Relaxed structures: NbVC

One point defect at a time was put into NbVC: C vacancy (next to 6 V); Nb-on-V antisite (site 2 of 3); Nb vacancy (site 1 of 3). The perfect cell has 36 atoms. Its lattice was held, and the atoms relaxed.

A neutral C vacancy (next to 6 V) in NbVC (P3m1), 36-atom cell, relaxed in r2SCAN:
{"group": "P3m1", "cell": {"a": 6.047, "c": 14.227}, "sites": [["C", "1a", 0, 0, 0.3264], ["C", "1a", 0, 0, 0.6858], ["C", "3d", 0.0001, 0.5, 0.9933], ["C", "3d", 0.5, 0.0001, 0.3261], ["C", "3d", 0.5001, 0.0003, 0.6867], ["Nb", "1b", "1/3", "2/3", 0.4167], ["Nb", "1c", "2/3", "1/3", 0.2343], ["Nb", "1c", "2/3", "1/3", 0.5937], ["Nb", "3d", 0.1662, 0.3325, 0.2357], ["Nb", "3d", 0.1669, 0.3339, 0.5935], ["Nb", "3d", 0.3336, 0.1668, 0.4165], ["V", "1b", "1/3", "2/3", 0.0688], ["V", "1b", "1/3", "2/3", 0.7642], ["V", "1c", "2/3", "1/3", 0.918], ["V", "3d", 0.1725, 0.345, 0.9157], ["V", "3d", 0.331, 0.1655, 0.7615], ["V", "3d", 0.3432, 0.1716, 0.0706]]}

A neutral C vacancy (next to 6 V) in NbVC (P3m1), 36-atom cell, relaxed in PBEsol:
{"group": "P3m1", "cell": {"a": 6.01, "c": 14.12}, "sites": [["C", "1a", 0, 0, 0.3264], ["C", "1a", 0, 0, 0.6857], ["C", "3d", 0.5, 0, 0.9932], ["C", "3d", 0.5001, 0.0001, 0.6867], ["C", "3d", 0.5001, 0.0001, 0.326], ["Nb", "1b", "1/3", "2/3", 0.4164], ["Nb", "1c", "2/3", "1/3", 0.2342], ["Nb", "1c", "2/3", "1/3", 0.5942], ["Nb", "3d", 0.1663, 0.3325, 0.2357], ["Nb", "3d", 0.167, 0.3339, 0.594], ["Nb", "3d", 0.3336, 0.1668, 0.4164], ["V", "1b", "1/3", "2/3", 0.0681], ["V", "1b", "1/3", "2/3", 0.7642], ["V", "1c", "2/3", "1/3", 0.9184], ["V", "3d", 0.1723, 0.3446, 0.9157], ["V", "3d", 0.3311, 0.1655, 0.7616], ["V", "3d", 0.3428, 0.1714, 0.0704]]}

A neutral C vacancy (next to 6 V) in NbVC (P3m1), 36-atom cell, relaxed in r2SCAN+SOC:
{"group": "P3m1", "cell": {"a": 6.049, "c": 14.222}, "sites": [["C", "1a", 0, 0, 0.3264], ["C", "1a", 0, 0, 0.6858], ["C", "3d", 0.0001, 0.5, 0.9933], ["C", "3d", 0.5, 0.0001, 0.3261], ["C", "3d", 0.5001, 0.0003, 0.6867], ["Nb", "1b", "1/3", "2/3", 0.4167], ["Nb", "1c", "2/3", "1/3", 0.2343], ["Nb", "1c", "2/3", "1/3", 0.5937], ["Nb", "3d", 0.1662, 0.3325, 0.2357], ["Nb", "3d", 0.1669, 0.3339, 0.5935], ["Nb", "3d", 0.3336, 0.1668, 0.4165], ["V", "1b", "1/3", "2/3", 0.0688], ["V", "1b", "1/3", "2/3", 0.7642], ["V", "1c", "2/3", "1/3", 0.918], ["V", "3d", 0.1725, 0.3451, 0.9158], ["V", "3d", 0.331, 0.1655, 0.7614], ["V", "3d", 0.3433, 0.1717, 0.0706]]}

A neutral Nb-on-V antisite (site 2 of 3) in NbVC (P3m1), 36-atom cell, relaxed in r2SCAN:
{"group": "P3m1", "cell": {"a": 6.047, "c": 14.227}, "sites": [["C", "1b", "1/3", "2/3", 0.327], ["C", "1b", "1/3", "2/3", 0.6831], ["C", "1b", "1/3", "2/3", 0.9946], ["C", "3d", 0.3332, 0.1666, 0.3269], ["C", "3d", 0.3334, 0.1667, 0.6843], ["C", "3d", 0.34, 0.17, 0.9968], ["Nb", "1a", 0, 0, 0.2369], ["Nb", "1a", 0, 0, 0.5918], ["Nb", "1a", 0, 0, 0.9115], ["Nb", "1c", "2/3", "1/3", 0.4166], ["Nb", "3d", 0.0002, 0.5001, 0.2371], ["Nb", "3d", 0.1666, 0.3333, 0.4167], ["Nb", "3d", 0.5005, 0.001, 0.5916], ["V", "1c", "2/3", "1/3", 0.0729], ["V", "1c", "2/3", "1/3", 0.7609], ["V", "3d", 0.1676, 0.3351, 0.0722], ["V", "3d", 0.1682, 0.3364, 0.758], ["V", "3d", 0.5001, 0.0002, 0.9181]]}

A neutral Nb-on-V antisite (site 2 of 3) in NbVC (P3m1), 36-atom cell, relaxed in PBEsol:
{"group": "P3m1", "cell": {"a": 6.01, "c": 14.12}, "sites": [["C", "1b", "1/3", "2/3", 0.327], ["C", "1b", "1/3", "2/3", 0.6829], ["C", "1b", "1/3", "2/3", 0.9944], ["C", "3d", 0.3332, 0.1666, 0.3268], ["C", "3d", 0.3334, 0.1667, 0.6842], ["C", "3d", 0.3398, 0.1699, 0.9967], ["Nb", "1a", 0, 0, 0.2369], ["Nb", "1a", 0, 0, 0.5923], ["Nb", "1a", 0, 0, 0.9114], ["Nb", "1c", "2/3", "1/3", 0.4165], ["Nb", "3d", 0.0002, 0.5001, 0.2371], ["Nb", "3d", 0.1666, 0.3332, 0.4166], ["Nb", "3d", 0.5006, 0.0012, 0.5919], ["V", "1c", "2/3", "1/3", 0.0729], ["V", "1c", "2/3", "1/3", 0.7609], ["V", "3d", 0.1676, 0.3351, 0.0718], ["V", "3d", 0.1684, 0.3369, 0.758], ["V", "3d", 0.5002, 0.0004, 0.9183]]}

A neutral Nb-on-V antisite (site 2 of 3) in NbVC (P3m1), 36-atom cell, relaxed in r2SCAN+SOC:
{"group": "P3m1", "cell": {"a": 6.049, "c": 14.222}, "sites": [["C", "1b", "1/3", "2/3", 0.327], ["C", "1b", "1/3", "2/3", 0.6831], ["C", "1b", "1/3", "2/3", 0.9946], ["C", "3d", 0.3332, 0.1666, 0.3269], ["C", "3d", 0.3334, 0.1667, 0.6843], ["C", "3d", 0.34, 0.17, 0.9968], ["Nb", "1a", 0, 0, 0.2369], ["Nb", "1a", 0, 0, 0.5918], ["Nb", "1a", 0, 0, 0.9116], ["Nb", "1c", "2/3", "1/3", 0.4166], ["Nb", "3d", 0.0002, 0.5001, 0.2371], ["Nb", "3d", 0.1666, 0.3333, 0.4167], ["Nb", "3d", 0.5005, 0.001, 0.5916], ["V", "1c", "2/3", "1/3", 0.0729], ["V", "1c", "2/3", "1/3", 0.7609], ["V", "3d", 0.1676, 0.3351, 0.0722], ["V", "3d", 0.1682, 0.3364, 0.758], ["V", "3d", 0.5001, 0.0002, 0.9182]]}

A neutral Nb vacancy (site 1 of 3) in NbVC (P3m1), 36-atom cell, relaxed in r2SCAN:
{"group": "P3m1", "cell": {"a": 6.047, "c": 14.227}, "sites": [["C", "1c", "2/3", "1/3", 0.3287], ["C", "1c", "2/3", "1/3", 0.6836], ["C", "1c", "2/3", "1/3", 0.9937], ["C", "3d", 0.1667, 0.3334, 0.9941], ["C", "3d", 0.1669, 0.3338, 0.6859], ["C", "3d", 0.17, 0.3399, 0.3261], ["Nb", "1b", "1/3", "2/3", 0.2305], ["Nb", "1b", "1/3", "2/3", 0.5919], ["Nb", "3d", 0.007, 0.5035, 0.415], ["Nb", "3d", 0.3286, 0.1643, 0.5923], ["Nb", "3d", 0.3292, 0.1646, 0.2403], ["V", "1a", 0, 0, 0.0707], ["V", "1a", 0, 0, 0.7611], ["V", "1b", "1/3", "2/3", 0.9173], ["V", "3d", 0.0005, 0.5002, 0.0711], ["V", "3d", 0.333, 0.1665, 0.9174], ["V", "3d", 0.5004, 0.0008, 0.7598]]}

A neutral Nb vacancy (site 1 of 3) in NbVC (P3m1), 36-atom cell, relaxed in PBEsol:
{"group": "P3m1", "cell": {"a": 6.01, "c": 14.12}, "sites": [["C", "1c", "2/3", "1/3", 0.3285], ["C", "1c", "2/3", "1/3", 0.6834], ["C", "1c", "2/3", "1/3", 0.9937], ["C", "3d", 0.1667, 0.3334, 0.994], ["C", "3d", 0.1668, 0.3336, 0.6855], ["C", "3d", 0.1691, 0.3383, 0.3268], ["Nb", "1b", "1/3", "2/3", 0.2312], ["Nb", "1b", "1/3", "2/3", 0.5927], ["Nb", "3d", 0.0067, 0.5033, 0.4151], ["Nb", "3d", 0.3295, 0.1647, 0.2401], ["Nb", "3d", 0.3296, 0.1648, 0.5925], ["V", "1a", 0, 0, 0.0702], ["V", "1a", 0, 0, 0.7607], ["V", "1b", "1/3", "2/3", 0.9176], ["V", "3d", 0.0005, 0.5002, 0.0707], ["V", "3d", 0.333, 0.1665, 0.9176], ["V", "3d", 0.5006, 0.0012, 0.7596]]}

A neutral Nb vacancy (site 1 of 3) in NbVC (P3m1), 36-atom cell, relaxed in r2SCAN+SOC:
{"group": "P3m1", "cell": {"a": 6.049, "c": 14.222}, "sites": [["C", "1c", "2/3", "1/3", 0.3287], ["C", "1c", "2/3", "1/3", 0.6836], ["C", "1c", "2/3", "1/3", 0.9937], ["C", "3d", 0.1667, 0.3333, 0.9941], ["C", "3d", 0.1669, 0.3338, 0.6859], ["C", "3d", 0.17, 0.34, 0.3261], ["Nb", "1b", "1/3", "2/3", 0.2305], ["Nb", "1b", "1/3", "2/3", 0.5919], ["Nb", "3d", 0.0069, 0.5035, 0.415], ["Nb", "3d", 0.3287, 0.1643, 0.5923], ["Nb", "3d", 0.3292, 0.1646, 0.2403], ["V", "1a", 0, 0, 0.0707], ["V", "1a", 0, 0, 0.7611], ["V", "1b", "1/3", "2/3", 0.9173], ["V", "3d", 0.0005, 0.5002, 0.0711], ["V", "3d", 0.333, 0.1665, 0.9174], ["V", "3d", 0.5004, 0.0008, 0.7597]]}
